Relaxed structures from a DFT study of interstitial Ti in GaAs (F-43m)

They can include metastable forms and reference structures, such as a clean host or a free molecule. Learned potentials proposed many of the starting structures, and made any amorphous part.

A periodic cell (As27Ga27Ti, charge +4), relaxed in r2SCAN:
55
Lattice="-8.502 0 8.502 0 8.502 8.502 -8.502 8.502 0" pbc="T T T"
Ga -0.115 0.115 0.117
Ga -2.758 2.757 0.103
Ga -5.68 5.695 0.182
Ga -2.745 0.114 2.748
Ga -0.102 2.753 2.758
Ga -5.668 2.864 2.865
Ga -8.486 5.684 2.876
Ga -2.868 5.659 2.869
Ga -5.688 8.481 2.879
As -4.266 4.257 4.272
As -7.082 7.075 4.281
As -9.919 9.918 4.318
Ga -5.684 0.197 5.679
Ga -8.498 2.864 5.692
Ga -2.862 2.862 5.673
Ga -11.183 5.694 5.684
Ga -5.679 5.659 5.684
Ga -0.183 5.695 5.675
Ga -8.482 8.48 5.676
Ga -2.875 8.483 5.69
Ga -5.683 11.185 5.681
As -7.092 4.256 7.095
As -9.903 7.124 7.135
As -4.274 7.077 7.086
As -7.12 9.905 7.124
As -12.733 9.952 7.132
As -9.95 12.741 7.119
Ga -5.691 2.862 8.499
Ga -8.493 5.659 8.492
Ga -2.871 5.684 8.489
Ga -11.332 8.529 8.531
Ga -5.67 8.484 8.485
Ga -8.516 11.349 8.517
As -9.929 4.298 9.933
As -7.136 7.13 9.901
As -15.549 9.919 9.945
As -4.309 9.921 9.924
As -9.935 9.956 9.931
As -12.747 12.743 9.912
As -9.93 15.539 9.936
As -12.728 7.126 9.962
As -7.116 12.74 9.955
Ga -5.688 5.696 11.176
Ga -8.534 8.533 11.328
Ga -11.349 11.351 11.348
As -9.96 7.129 12.727
As -12.742 9.905 12.744
As -7.133 9.957 12.73
As -9.911 12.742 12.746
As -15.602 12.743 12.766
As -12.76 15.593 12.764
Ti -14.181 14.181 14.185
As -9.94 9.922 15.553
As -12.759 12.742 15.606
As -15.604 15.594 15.606

A periodic cell (As27Ga27Ti, charge +2, atomic moments summing to 1.6 μB), relaxed in r2SCAN:
55
Lattice="-8.502 0 8.502 0 8.502 8.502 -8.502 8.502 0" pbc="T T T"
Ga -2.805 2.803 0.023
Ga -5.691 5.675 0.026
Ga -8.491 8.496 0.013
Ga -8.477 5.675 2.814
Ga -11.3 8.504 2.822
Ga -5.675 8.496 2.83
Ga -8.503 11.303 2.828
Ga -5.651 2.828 2.853
Ga -2.828 5.652 2.853
As -4.238 4.24 4.266
As -7.063 7.065 4.263
As -9.913 9.911 4.27
Ga -8.505 8.468 5.632
Ga -8.48 2.802 5.7
Ga -5.651 5.652 5.677
Ga -14.186 8.504 5.705
Ga -2.805 8.499 5.698
Ga -11.33 11.329 5.677
Ga -8.503 14.18 5.714
Ga -11.245 5.752 5.758
Ga -5.815 11.24 5.829
As -7.065 4.239 7.09
As -9.863 7.096 7.145
As -4.235 7.066 7.089
As -12.738 9.912 7.093
As -9.908 12.729 7.098
As -7.135 9.81 7.161
Ga -8.491 5.598 8.515
Ga -11.377 8.469 8.501
Ga -5.604 8.472 8.527
Ga -14.179 11.303 8.505
Ga -8.492 11.342 8.515
Ga -11.29 14.179 8.505
As -9.916 4.239 9.941
As -12.745 7.065 9.943
As -7.12 7.101 9.883
As -9.847 9.81 9.87
As -15.582 9.907 9.928
As -4.243 9.913 9.939
As -12.718 12.724 9.914
As -7.072 12.726 9.934
As -9.898 15.584 9.927
Ga -11.173 11.239 11.198
Ga -5.741 5.752 11.267
Ga -8.478 8.472 11.399
As -9.887 12.726 12.744
As -9.917 7.067 12.769
As -12.743 9.943 12.767
As -7.068 9.912 12.762
As -15.597 12.726 12.787
Ti -12.743 12.703 12.765
As -12.743 15.603 12.766
As -9.901 9.908 15.607
As -12.766 12.724 15.618
As -15.583 15.584 15.61

A periodic cell (As27Ga27Ti, atomic moments summing to 1.5 μB), relaxed in r2SCAN:
55
Lattice="-8.502 0 8.502 0 8.502 8.502 -8.502 8.502 0" pbc="T T T"
Ga -2.814 0.017 2.825
Ga -5.67 2.834 2.835
Ga -2.832 5.664 2.84
Ga -5.672 8.504 2.832
Ga -8.505 11.321 2.849
As -7.083 7.071 4.248
As -4.247 4.242 4.258
As -9.919 9.915 4.256
Ga -8.501 8.49 5.645
Ga -5.681 0.017 5.686
Ga -5.665 5.664 5.674
Ga -11.282 5.799 5.728
Ga -11.331 11.327 5.675
Ga -5.811 11.278 5.732
Ga -8.513 14.159 5.713
As -7.08 4.236 7.08
As -9.869 7.099 7.136
As -4.23 7.069 7.086
As -12.752 9.916 7.087
As -7.104 9.853 7.132
As -9.913 12.732 7.095
Ga -8.498 0.015 8.507
Ga -8.485 5.619 8.524
Ga -11.363 8.488 8.502
Ga -5.62 8.475 8.518
Ga -14.159 11.325 8.503
Ga -8.496 11.336 8.506
Ga -11.294 14.157 8.498
Ga -5.689 14.171 8.494
As -12.712 12.756 9.848
As -9.927 4.234 9.929
As -12.759 7.071 9.924
As -7.093 7.094 9.911
As -9.867 9.846 9.894
As -15.583 9.928 9.926
As -4.245 9.929 9.921
As -7.087 12.748 9.92
As -9.913 15.6 9.913
Ga -11.265 11.261 11.197
Ga -5.71 5.731 11.303
Ga -8.514 14.169 11.321
Ga -8.486 8.472 11.384
As -12.751 9.925 12.748
Ti -12.775 12.797 12.735
As -9.934 12.757 12.733
As -9.921 7.07 12.775
As -7.089 9.929 12.76
As -15.673 12.767 12.786
As -12.739 15.682 12.768
Ga -11.334 8.505 14.173
Ga -8.523 11.338 14.161
As -9.923 9.921 15.587
As -12.772 12.763 15.581
As -15.596 15.6 15.593
Ga -11.345 11.337 16.99

A periodic cell (As27Ga27Ti, atomic moments summing to 2.8 μB), relaxed in r2SCAN:
55
Lattice="-8.502 0 8.502 0 8.502 8.502 -8.502 8.502 0" pbc="T T T"
Ga -5.672 2.841 2.833
Ga -2.833 5.667 2.835
Ga -11.32 8.506 2.824
Ga -5.682 8.486 2.822
Ga -8.493 11.32 2.836
As -7.088 7.076 4.244
As -4.253 4.253 4.251
As -9.923 9.923 4.254
Ga -8.498 8.495 5.635
Ga -2.833 2.837 5.67
Ga -5.671 5.667 5.67
Ga -14.183 8.505 5.687
Ga -2.831 8.502 5.672
Ga -8.497 14.172 5.692
Ga -11.241 5.757 5.767
Ga -5.741 11.23 5.777
As -7.082 4.242 7.082
As -9.872 7.133 7.134
As -4.246 7.076 7.083
As -12.752 9.923 7.083
As -7.131 9.864 7.13
As -9.919 12.75 7.086
Ga -8.505 0.007 8.502
Ga -8.502 5.622 8.504
Ga -11.373 8.494 8.508
Ga -5.629 8.495 8.506
Ga -14.172 11.32 8.511
Ga -2.834 11.33 8.498
Ga -8.5 11.352 8.507
Ga -11.313 14.173 8.507
Ga -5.689 14.176 8.51
As -9.922 4.241 9.926
As -12.762 7.075 9.921
As -7.129 7.121 9.877
As -15.592 9.914 9.917
As -9.877 9.864 9.874
As -4.254 9.927 9.924
As -12.741 12.752 9.905
As -7.09 12.754 9.917
As -9.914 15.6 9.911
Ga -5.746 5.757 11.258
Ga -11.233 11.232 11.262
Ga -8.498 14.176 11.317
Ga -8.5 8.495 11.376
As -12.77 9.897 12.737
As -9.904 12.771 12.739
As -9.921 7.076 12.761
As -7.083 9.926 12.752
As -15.601 12.751 12.768
Ti -12.75 12.761 12.762
As -12.748 15.617 12.76
Ga -8.51 11.33 14.17
As -9.924 9.921 15.584
As -12.768 12.771 15.607
As -15.597 15.6 15.596

A periodic cell (As27Ga27Ti, charge -2), relaxed in r2SCAN:
55
Lattice="-8.502 0 8.502 0 8.502 8.502 -8.502 8.502 0" pbc="T T T"
Ga -8.545 8.51 0.131
As -4.291 4.295 4.191
As -9.95 9.966 4.235
As -7.105 7.106 4.254
Ga -2.877 2.904 5.62
Ga -5.678 5.672 5.667
Ga -8.528 8.533 5.665
Ga -13.808 8.195 6.176
Ga -8.251 13.831 6.181
As -9.969 7.109 7.047
As -7.104 9.974 7.049
As -7.11 4.24 7.069
As -4.248 7.103 7.072
As -12.656 10.013 7.15
As -10.021 12.657 7.207
Ga -5.695 2.829 8.49
Ga -8.53 5.696 8.46
Ga -2.851 5.685 8.507
Ga -5.7 8.526 8.457
Ga -11.316 8.535 8.581
Ga -8.504 11.322 8.601
As -12.649 12.635 9.83
As -9.985 4.319 9.884
As -12.835 7.112 9.885
As -7.102 7.106 9.882
As -4.324 9.988 9.879
As -7.096 12.843 9.912
As -9.802 9.807 10.027
As -15.607 9.961 9.97
As -9.975 15.577 9.998
Ga -5.592 5.578 11.053
Ga -8.546 2.917 11.303
Ga -11.351 5.79 11.343
Ga -14.158 8.521 11.345
Ga -2.902 8.573 11.296
Ga -11.268 11.259 11.34
Ga -5.782 11.339 11.349
Ga -8.522 14.138 11.371
Ga -8.406 8.421 11.538
As -15.457 12.778 12.561
As -12.771 15.496 12.554
As -12.681 9.84 12.76
As -9.85 12.665 12.77
As -9.791 6.879 12.873
As -6.87 9.794 12.889
Ga -14.153 11.273 14.045
Ga -11.276 14.167 14.032
Ga -11.216 8.416 14.151
Ga -8.423 11.195 14.157
Ti -14.304 14.264 14.398
As -7.721 7.689 15.089
As -12.701 12.71 15.441
As -9.948 9.937 15.633
Ga -14.444 14.443 16.869
Ga -11.366 11.363 16.972

A periodic cell (As27Ga27Ti, charge -2, atomic moments summing to 1.4 μB), relaxed in r2SCAN:
55
Lattice="-8.502 0 8.502 0 8.502 8.502 -8.502 8.502 0" pbc="T T T"
Ga -8.502 8.514 0.182
Ga -2.82 0.082 2.821
Ga -8.517 5.635 2.909
As -4.268 4.276 4.219
As -7.077 7.095 4.276
As -9.909 9.974 4.281
Ga -11.181 5.593 5.625
Ga -14.071 8.479 5.63
Ga -2.889 2.857 5.676
Ga -5.662 5.655 5.688
Ga -8.483 8.534 5.694
Ga -8.393 13.995 6.062
As -7.066 4.209 7.104
As -9.897 7.093 7.093
As -4.233 7.087 7.099
As -12.73 9.886 7.078
As -7.07 9.987 7.082
As -10.034 12.688 7.196
Ga -6.124 14.331 8.305
Ga -8.48 5.664 8.506
Ga -11.383 8.439 8.539
Ga -5.669 8.53 8.48
Ga -14.154 11.279 8.512
Ga -8.539 11.316 8.575
Ga -11.352 14.173 8.553
As -12.899 7.018 9.836
As -9.96 4.299 9.906
As -7.043 7.085 9.91
As -4.261 9.977 9.889
As -12.663 12.653 9.895
As -7.151 12.802 9.94
As -9.881 9.783 9.953
As -15.585 9.961 10.017
As -9.944 15.567 10.014
Ga -14.062 14.117 11.186
Ga -8.525 2.915 11.333
Ga -11.379 5.767 11.317
Ga -14.128 8.487 11.342
Ga -5.705 11.385 11.285
Ga -8.477 8.387 11.439
Ga -11.271 11.238 11.352
As -15.435 12.742 12.6
As -6.989 9.895 12.698
As -12.597 15.515 12.656
As -9.847 6.899 12.842
As -12.684 9.835 12.785
As -9.821 12.624 12.775
Ga -14.091 11.311 14.117
Ga -11.224 8.427 14.178
Ga -8.42 11.19 14.209
Ti -14.423 14.326 14.311
As -7.672 7.811 15.116
As -12.694 12.802 15.506
As -9.93 9.917 15.662
Ga -11.351 11.386 16.95

A periodic cell (As27Ga27Ti, charge -4, atomic moments summing to 1.4 μB), relaxed in r2SCAN:
55
Lattice="-8.502 0 8.502 0 8.502 8.502 -8.502 8.502 0" pbc="T T T"
Ga -8.596 11.557 3.295
As -10.138 9.738 4.079
As -4.266 4.23 4.268
As -7.117 7.08 4.255
Ga -8.356 13.334 5.066
Ga -8.645 8.516 5.589
Ga -11.405 11.157 5.648
Ga -8.528 2.896 5.703
Ga -5.664 5.689 5.694
Ga -11.297 5.669 5.816
Ga -14.489 8.508 6.115
As -9.953 12.681 6.91
As -7.187 9.945 6.984
As -4.226 7.091 7.118
As -7.066 4.28 7.16
As -9.862 7.088 7.209
As -12.874 9.951 7.235
Ga -5.733 8.592 8.426
Ga -8.627 11.323 8.442
Ga -11.217 14.066 8.409
Ga -11.327 2.895 8.521
Ga -16.858 8.639 8.543
Ga -5.812 14.194 8.501
Ga -8.43 5.698 8.646
Ga -11.387 8.497 8.552
Ga -14.159 11.417 8.703
As -9.835 15.6 9.758
As -12.832 7.054 9.925
As -4.295 9.978 9.869
As -7.154 12.681 9.919
As -9.896 4.242 9.978
As -6.985 7.174 9.985
As -9.93 9.9 9.969
As -12.662 12.863 9.966
As -15.67 10.077 10.085
Ga -3.103 8.162 11.061
Ga -4.913 6.375 11.23
Ga -11.338 5.696 11.339
Ga -14.207 8.549 11.334
Ga -8.536 14.195 11.284
Ga -8.52 8.466 11.402
Ga -11.37 11.342 11.361
Ga -5.706 11.314 11.372
As -14.674 12.582 12.015
As -9.817 6.939 12.812
As -12.68 9.839 12.798
As -9.949 12.809 12.77
As -7.114 9.903 12.859
As -12.604 16.02 13.387
Ti -14.349 14.253 13.861
Ga -14.241 11.303 14.036
Ga -11.249 8.401 14.152
As -9.924 9.932 15.602
As -12.852 12.733 15.583
As -15.999 15.378 15.604

A periodic cell (As27Ga27Ti, charge -4, atomic moments summing to 2.5 μB), relaxed in r2SCAN:
55
Lattice="-8.502 0 8.502 0 8.502 8.502 -8.502 8.502 0" pbc="T T T"
Ga -8.576 11.517 3.271
As -10.117 9.766 4.122
As -4.269 4.222 4.274
As -7.114 7.086 4.255
Ga -8.245 13.236 5.188
Ga -8.638 8.498 5.617
Ga -8.538 2.9 5.708
Ga -5.671 5.683 5.694
Ga -11.428 11.154 5.671
Ga -11.324 5.671 5.78
Ga -14.482 8.478 6.043
As -9.953 12.647 6.934
As -7.171 9.936 6.98
As -4.212 7.098 7.085
As -7.072 4.279 7.169
As -9.879 7.072 7.209
As -12.889 9.924 7.229
Ga -5.71 8.593 8.404
Ga -11.205 14.092 8.394
Ga -11.324 2.913 8.514
Ga -16.85 8.643 8.515
Ga -8.619 11.287 8.456
Ga -5.814 14.177 8.522
Ga -11.396 8.484 8.559
Ga -8.432 5.703 8.66
Ga -14.158 11.417 8.703
As -9.811 15.59 9.766
As -12.832 7.044 9.943
As -4.279 9.966 9.869
As -7.16 12.658 9.926
As -12.636 12.865 9.94
As -9.896 4.243 9.998
As -6.99 7.218 9.973
As -9.936 9.873 9.981
As -15.666 10.062 10.091
Ga -3.015 8.209 11.087
Ga -4.937 6.363 11.217
Ga -14.189 8.554 11.348
Ga -8.526 14.176 11.299
Ga -11.328 5.695 11.366
Ga -8.539 8.44 11.429
Ga -11.374 11.321 11.356
Ga -5.701 11.298 11.376
As -14.775 12.736 11.896
As -12.741 9.898 12.822
As -9.963 12.799 12.762
As -9.792 6.89 12.866
As -7.133 9.908 12.852
As -12.537 16.057 13.294
Ti -14.334 14.265 13.87
Ga -14.384 11.438 14.011
Ga -11.255 8.429 14.119
As -9.934 9.941 15.602
As -12.864 12.746 15.579
As -16.005 15.337 15.608

A periodic cell (As27Ga27Ti, charge -3, atomic moments summing to 0.8 μB), relaxed in r2SCAN:
55
Lattice="-8.502 0 8.502 0 8.502 8.502 -8.502 8.502 0" pbc="T T T"
Ga -8.615 11.562 3.275
As -10.161 9.729 4.064
As -4.272 4.233 4.263
As -7.117 7.089 4.251
Ga -8.34 13.316 5.088
Ga -8.661 8.512 5.573
Ga -11.417 11.163 5.641
Ga -8.524 2.887 5.719
Ga -5.666 5.695 5.684
Ga -11.311 5.648 5.837
Ga -14.435 8.546 6.099
As -9.95 12.666 6.902
As -7.197 9.938 6.965
As -4.226 7.099 7.103
As -7.062 4.285 7.152
As -9.887 7.103 7.205
As -12.845 9.962 7.251
Ga -5.736 8.595 8.403
Ga -8.619 11.322 8.437
Ga -11.209 14.08 8.362
Ga -11.313 2.892 8.541
Ga -5.84 14.237 8.519
Ga -8.436 5.694 8.63
Ga -11.381 8.506 8.58
Ga -16.904 8.641 8.597
Ga -14.179 11.425 8.697
As -9.856 15.582 9.774
As -12.829 7.058 9.94
As -4.316 9.994 9.851
As -7.168 12.703 9.911
As -12.612 12.852 9.928
As -9.9 4.261 9.979
As -6.976 7.169 9.974
As -9.903 9.897 9.979
As -15.676 10.086 10.102
Ga -3.114 8.202 11.027
Ga -4.92 6.334 11.135
Ga -14.208 8.552 11.335
Ga -8.541 14.196 11.305
Ga -11.338 5.707 11.354
Ga -8.502 8.459 11.423
Ga -11.35 11.342 11.378
Ga -5.716 11.334 11.361
As -14.648 12.603 12.051
As -9.799 6.929 12.825
As -12.669 9.832 12.794
As -9.951 12.807 12.795
As -7.099 9.915 12.856
As -12.692 15.901 13.282
Ti -14.358 14.165 13.952
Ga -14.192 11.275 14.071
Ga -11.232 8.396 14.152
As -9.928 9.93 15.614
As -12.848 12.715 15.618
As -15.975 15.473 15.599

A periodic cell (As27Ga27Ti, charge -3, atomic moments summing to 2 μB), relaxed in r2SCAN:
55
Lattice="-8.502 0 8.502 0 8.502 8.502 -8.502 8.502 0" pbc="T T T"
Ga -2.765 0.033 2.742
Ga -5.683 2.863 2.847
Ga -0.193 3.286 3.366
As -4.237 4.259 4.262
As -7.098 7.102 4.253
As -9.985 9.907 4.286
Ga -8.427 13.393 5.223
Ga -8.482 2.831 5.699
Ga -11.245 5.684 5.702
Ga -5.673 5.679 5.676
Ga -8.553 8.492 5.663
Ga -11.416 11.266 5.743
Ga -5.774 11.367 5.721
As -9.972 12.746 7.029
As -7.064 4.256 7.133
As -4.234 7.094 7.09
As -7.174 9.933 7.089
As -9.893 7.102 7.166
As -12.849 9.886 7.156
Ga -5.672 8.56 8.444
Ga -11.293 2.866 8.481
Ga -11.375 8.51 8.549
Ga -8.623 11.349 8.498
Ga -11.291 14.132 8.458
Ga -5.776 14.262 8.505
Ga -8.47 5.67 8.57
Ga -16.912 8.58 8.556
Ga -14.209 11.317 8.636
As -9.923 4.261 9.947
As -12.812 7.1 9.948
As -7.056 7.184 9.911
As -4.255 9.966 9.895
As -7.124 12.745 9.898
As -12.701 12.816 9.917
As -9.886 15.601 9.851
As -9.95 9.911 9.985
As -15.728 10.037 10.052
Ga -11.324 5.737 11.337
Ga -5.48 5.924 11.267
Ga -14.211 8.593 11.323
Ga -8.519 14.187 11.327
Ga -8.539 8.479 11.403
Ga -11.411 11.332 11.395
As -14.759 12.256 12.01
As -9.81 6.956 12.831
As -7.065 9.904 12.778
As -9.904 12.741 12.762
As -12.583 15.762 12.838
As -12.741 9.873 12.863
Ti -14.436 14.098 13.952
Ga -11.263 8.42 14.119
Ga -14.275 16.94 14.295
As -9.911 9.896 15.588
As -12.762 12.829 15.608
As -15.85 15.517 15.56

A periodic cell (As27Ga27Ti, charge -1, atomic moments summing to 0.8 μB), relaxed in r2SCAN:
55
Lattice="-8.502 0 8.502 0 8.502 8.502 -8.502 8.502 0" pbc="T T T"
Ga -2.838 5.67 2.837
Ga -11.318 8.518 2.834
Ga -8.492 11.346 2.868
As -7.081 7.069 4.226
As -4.25 4.237 4.256
As -9.912 9.92 4.255
Ga -8.517 8.457 5.633
Ga -5.675 0.015 5.686
Ga -11.311 5.738 5.694
Ga -5.665 5.671 5.67
Ga -11.328 11.325 5.68
Ga -8.502 14.154 5.726
Ga -5.809 11.3 5.793
As -7.075 4.235 7.077
As -9.907 7.069 7.098
As -4.218 7.068 7.085
As -7.114 9.816 7.12
As -12.755 9.919 7.094
As -9.906 12.726 7.102
Ga -8.508 0.052 8.499
Ga -8.499 5.624 8.508
Ga -11.374 8.457 8.487
Ga -5.621 8.459 8.524
Ga -14.138 11.348 8.518
Ga -8.502 11.294 8.502
Ga -2.872 11.354 8.489
Ga -11.278 14.154 8.509
Ga -5.731 14.157 8.508
As -9.932 4.236 9.929
As -12.783 7.068 9.923
As -7.087 7.067 9.916
As -9.881 9.81 9.888
As -4.241 9.918 9.921
As -15.579 9.952 9.931
As -7.1 12.722 9.908
As -12.688 12.767 9.877
As -9.902 15.618 9.91
Ga -11.204 11.288 11.204
Ga -5.687 5.725 11.322
Ga -14.163 8.528 11.345
Ga -5.674 11.323 11.332
Ga -8.5 14.155 11.281
Ga -8.48 8.454 11.383
As -9.87 12.765 12.671
As -12.763 15.711 12.745
As -9.923 7.067 12.785
As -7.086 9.917 12.762
As -12.752 9.971 12.751
As -15.641 12.777 12.807
Ti -12.744 12.806 12.767
Ga -8.515 11.351 14.135
Ga -11.344 8.528 14.161
As -9.932 9.96 15.576
As -12.842 12.769 15.638
As -15.604 15.618 15.604

A periodic cell (As27Ga27Ti, charge +1, atomic moments summing to 2.2 μB), relaxed in r2SCAN:
55
Lattice="-8.502 0 8.502 0 8.502 8.502 -8.502 8.502 0" pbc="T T T"
Ga -2.815 2.806 0.016
Ga -5.681 5.663 0.018
Ga -8.493 8.495 0.011
Ga -5.656 2.822 2.849
Ga -8.49 5.663 2.826
Ga -2.825 5.651 2.849
Ga -11.308 8.494 2.833
Ga -5.674 8.478 2.832
Ga -8.491 11.306 2.841
As -4.239 4.235 4.265
As -7.072 7.06 4.261
As -9.91 9.907 4.267
Ga -8.491 8.481 5.645
Ga -8.493 2.806 5.688
Ga -5.655 5.651 5.679
Ga -14.175 8.494 5.697
Ga -2.81 8.479 5.693
Ga -11.326 11.324 5.68
Ga -8.492 14.165 5.701
Ga -11.243 5.751 5.767
Ga -5.748 11.23 5.773
As -7.068 4.229 7.092
As -9.861 7.106 7.146
As -4.235 7.061 7.095
As -12.74 9.906 7.094
As -7.112 9.851 7.141
As -9.907 12.734 7.097
Ga -8.49 5.604 8.515
Ga -11.363 8.481 8.515
Ga -5.617 8.482 8.517
Ga -14.167 11.305 8.512
Ga -8.491 11.345 8.515
Ga -11.303 14.165 8.511
As -9.912 4.23 9.94
As -12.746 7.06 9.936
As -7.119 7.108 9.886
As -15.577 9.901 9.93
As -9.866 9.851 9.893
As -4.239 9.908 9.938
As -12.733 12.74 9.905
As -7.073 12.734 9.935
As -9.901 15.58 9.926
Ga -5.74 5.749 11.263
Ga -11.236 11.23 11.256
Ga -8.489 8.482 11.388
As -9.909 7.061 12.77
As -12.744 9.874 12.764
As -7.07 9.909 12.767
As -15.598 12.74 12.775
As -9.887 12.743 12.756
Ti -12.744 12.757 12.764
As -12.741 15.608 12.767
As -9.909 9.902 15.6
As -12.752 12.742 15.627
As -15.583 15.58 15.608

A periodic cell (As27Ga27Ti, charge +3, atomic moments summing to 0.8 μB), relaxed in r2SCAN:
55
Lattice="-8.502 0 8.502 0 8.502 8.502 -8.502 8.502 0" pbc="T T T"
Ga -0.105 0.118 0.101
Ga -2.788 2.802 0.074
Ga -5.685 5.695 0.149
Ga -2.759 0.118 2.754
Ga -0.081 2.796 2.774
Ga -5.671 2.857 2.865
Ga -8.494 5.68 2.87
Ga -2.864 5.662 2.868
Ga -5.688 8.482 2.87
As -4.267 4.26 4.273
As -7.086 7.078 4.279
As -9.915 9.931 4.308
Ga -5.684 0.132 5.677
Ga -8.498 2.856 5.691
Ga -2.861 2.856 5.674
Ga -11.215 5.691 5.678
Ga -5.68 5.662 5.684
Ga -0.14 5.695 5.681
Ga -8.494 8.484 5.675
Ga -2.864 8.482 5.691
Ga -5.68 11.191 5.681
As -7.093 4.26 7.096
As -9.912 7.119 7.129
As -4.273 7.079 7.09
As -12.743 9.942 7.121
As -7.118 9.9 7.122
As -9.947 12.745 7.114
Ga -5.689 2.856 8.499
Ga -8.498 5.664 8.498
Ga -2.867 5.681 8.496
Ga -11.337 8.526 8.528
Ga -5.67 8.485 8.496
Ga -8.512 11.349 8.513
As -9.934 4.301 9.931
As -7.128 7.122 9.912
As -15.554 9.929 9.949
As -4.305 9.935 9.918
As -9.934 9.956 9.93
As -12.753 12.744 9.917
As -9.929 15.551 9.934
As -12.734 7.119 9.955
As -7.112 12.743 9.952
Ga -5.681 5.697 11.221
Ga -8.531 8.53 11.331
Ga -11.352 11.348 11.351
As -9.949 7.121 12.735
As -12.741 9.898 12.746
As -7.123 9.944 12.741
As -12.718 15.596 12.739
As -15.592 12.712 12.777
As -9.913 12.74 12.751
Ti -14.184 14.195 14.181
As -9.948 9.935 15.558
As -12.772 12.728 15.593
As -15.63 15.596 15.643

A periodic cell (As64Ga64Ti, charge +2, atomic moments summing to 1.6 μB), relaxed in r2SCAN:
129
Lattice="-11.336 0 11.336 0 11.336 11.336 -11.336 11.336 0" pbc="T T T"
Ga -0.012 0.011 0.011
Ga -2.827 2.828 0.007
Ga -5.646 5.649 0.018
Ga -8.527 8.524 0.014
Ga -2.823 0.011 2.823
Ga -5.659 2.835 2.834
Ga -0.007 2.828 2.827
Ga -8.503 5.67 2.846
Ga -2.836 5.657 2.835
Ga -11.334 8.511 2.836
Ga -5.672 8.502 2.847
Ga -8.512 11.339 2.839
As -12.751 12.753 4.249
As -4.251 4.25 4.25
As -7.085 7.084 4.256
As -9.918 9.92 4.252
Ga -5.641 0.018 5.641
Ga -0.019 5.649 5.645
Ga -14.154 8.524 5.643
Ga -8.5 2.843 5.67
Ga -2.835 2.834 5.658
Ga -11.325 5.67 5.668
Ga -5.668 5.666 5.667
Ga -8.503 8.503 5.667
Ga -2.847 8.502 5.671
Ga -11.331 11.34 5.658
Ga -5.671 11.329 5.671
As -7.085 4.254 7.085
As -9.914 7.084 7.084
As -4.257 7.084 7.085
As -12.743 9.917 7.084
As -7.085 9.915 7.085
As -15.588 12.76 7.086
As -9.908 12.754 7.083
As -12.764 15.59 7.087
Ga -8.529 0.019 8.529
Ga -11.336 2.834 8.512
Ga -5.67 2.843 8.5
Ga -14.15 5.648 8.525
Ga -8.503 5.666 8.502
Ga -2.846 5.67 8.502
Ga -11.323 8.502 8.499
Ga -5.668 8.503 8.502
Ga -0.016 8.524 8.526
Ga -8.499 11.329 8.498
Ga -2.839 11.34 8.512
Ga -14.152 11.35 8.477
Ga -11.371 14.135 8.472
Ga -16.907 8.61 8.594
Ga -8.666 16.912 8.665
As -9.919 4.25 9.918
As -12.74 7.087 9.916
As -7.085 7.084 9.913
As -9.919 9.924 9.919
As -4.252 9.92 9.918
As -12.76 12.743 9.923
As -18.42 12.761 9.918
As -7.084 12.754 9.908
As -15.585 15.583 9.921
As -12.761 18.419 9.919
As -15.527 9.97 9.98
As -10.004 15.489 10.004
Ga -8.513 2.834 11.336
Ga -11.335 5.657 11.335
Ga -5.668 5.671 11.325
Ga -8.499 8.502 11.323
Ga -2.836 8.512 11.334
Ga -11.334 11.331 11.333
Ga -5.658 11.34 11.33
Ga -14.175 14.168 11.331
Ga -14.146 8.473 11.36
Ga -17.03 11.351 11.355
Ga -8.472 14.135 11.371
Ga -11.364 17.026 11.364
As -9.916 7.088 12.741
As -7.084 9.917 12.742
As -15.584 12.744 12.747
As -18.419 15.589 12.742
As -15.586 18.418 12.745
As -12.753 4.249 12.753
As -15.591 7.087 12.764
As -18.422 9.916 12.762
As -12.754 9.921 12.752
As -9.923 12.743 12.759
As -21.257 12.753 12.755
As -4.249 12.754 12.751
As -12.754 15.576 12.753
As -7.087 15.591 12.763
As -9.918 18.419 12.76
As -12.753 21.253 12.753
Ga -8.525 5.648 14.149
Ga -11.361 8.474 14.145
Ga -17.034 14.136 14.136
Ga -14.144 17.024 14.143
Ga -5.644 8.524 14.153
Ga -14.173 11.331 14.172
Ga -8.477 11.351 14.152
Ga -11.332 14.169 14.174
As -9.981 9.97 15.527
As -15.506 15.492 15.506
As -12.765 7.088 15.59
As -15.587 9.924 15.586
As -12.747 12.744 15.583
As -18.422 12.754 15.597
As -7.087 12.76 15.588
As -21.263 15.587 15.578
As -9.921 15.583 15.585
As -18.411 18.409 15.568
As -12.746 18.418 15.587
As -15.576 21.263 15.575
Ga -16.844 16.919 16.843
Ga -8.596 8.61 16.908
Ga -11.355 11.352 17.029
Ga -14.136 14.136 17.033
Ga -19.852 14.183 16.99
As -12.763 9.917 18.422
As -15.597 12.754 18.422
As -9.918 12.76 18.419
As -18.423 15.64 18.422
As -12.742 15.59 18.419
As -21.27 18.408 18.433
Ti -18.422 18.388 18.421
As -15.568 18.409 18.41
As -18.422 21.282 18.422
Ga -16.991 14.183 19.851
As -12.755 12.754 21.256
As -15.579 15.587 21.262
As -18.433 18.408 21.268
As -21.266 21.264 21.265
